Hf2Sc4CuAu (Pmmm)

This crystal was built from HfZr2Cu (P4/mmm) by replacing Zr by Sc, then making a 1 + 1 superlattice of Cu and Au (100) planes (on the ordered crystal's own axes).

The geometry is from r2SCAN (VASP, 500 eV cutoff) under symmetry constraints. Single-point runs followed with the hybrid HSE06 (VASP). Values from PBEsol (Quantum ESPRESSO) and the machine-learned potential PET-OMat-S follow a separate relaxation.

Computing times, on virtual CPUs of a shared Intel Xeon server
Method | k-points | One run
r2SCAN (VASP) | 11×6×5 | not given
r2SCAN (GPAW) | 11×6×5 | 5.8 min on 8 CPUs
PBEsol (Quantum ESPRESSO) | 11×6×5 | not given
rSCAN (GPAW) | 11×6×5 | 5.7 min on 8 CPUs
HSE06 (VASP) | 10×6×6 | not given
PET-OMat-S | n/a | under 1 s on 1 CPU
One run is the wall time to compute the 8-atom cell from scratch, at fixed geometry with those k-points, plus any analysis of its bands, orbitals and charges, which differs between methods. HSE06 (VASP) takes its exact exchange from every second k-point along each axis.

HSE06 tends to make a metal's bands too wide and its moments too large, so a GGA is often nearer to measurement. The density of states is a broadened average over interpolated bands, and can be 20% or more from the value at the Fermi level itself. The k-mesh alone can make changes of about 3% in the density of states, so its trend here is hardly resolved.

The crystal is orthorhombic, Pmmm (No. 47), with a = 3.203 Å, b = 6.406 Å, c = 8.092 Å. Its sites are Au 1c (0, 0, 1/2); Cu 1g (0, 1/2, 1/2); Sc 4v (1/2, 0.256, 0.280); Hf 1a (0, 0, 0), 1e (0, 1/2, 0).

Method | Formation energy (eV/atom) | Volume per atom (Å³) | Bulk modulus (GPa) | Density of states within 0.4 eV of E_F (states/eV per atom)
r2SCAN | −0.244 | 20.76 | n/a | 1.07
HSE06 | n/a | n/a | n/a | 0.82
PBEsol | −0.246 | 19.93 | n/a | 1.11
PET-OMat-S | −0.242 | 20.82 | 81 | n/a

It has no band gap in r2SCAN, and the states at the Fermi level are mainly Sc d and Hf d. It has none in HSE06 either.

At 0 K, PET-OMat-S finds no imaginary vibration in a supercell of 64 atoms.